Relaxed structures: Ti5WMn4

One point defect at a time was put into Ti5WMn4: Ti vacancy (8-fold site); Mn-on-W antisite. The perfect cell has 40 atoms. Its lattice was held, and the atoms relaxed.

A neutral Ti vacancy (8-fold site) in Ti5WMn4 (P4/mmm), 40-atom cell, spin-polarized, relaxed in PBEsol:
{"group": "I4/mmm", "cell": {"a": 5.919, "c": 30.318}, "sites": [["Mn", "16m", 0.2477, 0.2477, 0.047], ["Mn", "16m", 0.2499, 0.2499, 0.1451], ["Ti", "2b", 0, 0, 0.5], ["Ti", "4c", 0, 0.5, 0], ["Ti", "4e", 0, 0, 0.0955], ["Ti", "4e", 0, 0, 0.1911], ["Ti", "4e", 0, 0, 0.3083], ["Ti", "4e", 0, 0, 0.403], ["Ti", "8g", 0, 0.5, 0.0964], ["Ti", "8g", 0, 0.5, 0.1913], ["W", "8f", 0.25, 0.25, 0.25]]}

A neutral Ti vacancy (8-fold site) in Ti5WMn4 (P4/mmm), 40-atom cell, spin-polarized, relaxed in r2SCAN (doubtful):
{"group": "I4/mmm", "cell": {"a": 5.936, "c": 30.889}, "sites": [["Mn", "16m", 0.2285, 0.2285, 0.0458], ["Mn", "16m", 0.2483, 0.2483, 0.3544], ["Ti", "2b", 0, 0, 0.5], ["Ti", "4c", 0, 0.5, 0], ["Ti", "4e", 0, 0, 0.1033], ["Ti", "4e", 0, 0, 0.1932], ["Ti", "4e", 0, 0, 0.3088], ["Ti", "4e", 0, 0, 0.4019], ["Ti", "8g", 0, 0.5, 0.0994], ["Ti", "8g", 0, 0.5, 0.1918], ["W", "8f", 0.25, 0.25, 0.25]]}

A neutral Mn-on-W antisite in Ti5WMn4 (P4/mmm), 40-atom cell, spin-polarized, relaxed in PBEsol (doubtful):
{"group": "I4/mmm", "cell": {"a": 5.919, "c": 30.318}, "sites": [["Mn", "2b", 0, 0, 0.5], ["Mn", "4e", 0, 0, 0.103], ["Mn", "4e", 0, 0, 0.2013], ["Mn", "4e", 0, 0, 0.2984], ["Mn", "4e", 0, 0, 0.3962], ["Mn", "8g", 0, 0.5, 0.1031], ["Mn", "8g", 0, 0.5, 0.2013], ["Ti", "8f", 0.25, 0.25, 0.25], ["Ti", "16m", 0.2471, 0.2471, 0.4434], ["Ti", "16m", 0.2499, 0.2499, 0.1527], ["W", "2a", 0, 0, 0], ["W", "4c", 0, 0.5, 0]]}

A neutral Mn-on-W antisite in Ti5WMn4 (P4/mmm), 40-atom cell, spin-polarized, relaxed in r2SCAN (doubtful):
{"group": "I4/mmm", "cell": {"a": 5.936, "c": 30.889}, "sites": [["Mn", "2b", 0, 0, 0.5], ["Mn", "4e", 0, 0, 0.1037], ["Mn", "4e", 0, 0, 0.2011], ["Mn", "4e", 0, 0, 0.2984], ["Mn", "4e", 0, 0, 0.3965], ["Mn", "8g", 0, 0.5, 0.1039], ["Mn", "8g", 0, 0.5, 0.2013], ["Ti", "8f", 0.25, 0.25, 0.25], ["Ti", "16m", 0.2481, 0.2481, 0.4441], ["Ti", "16m", 0.2494, 0.2494, 0.3481], ["W", "2a", 0, 0, 0], ["W", "4c", 0, 0.5, 0]]}
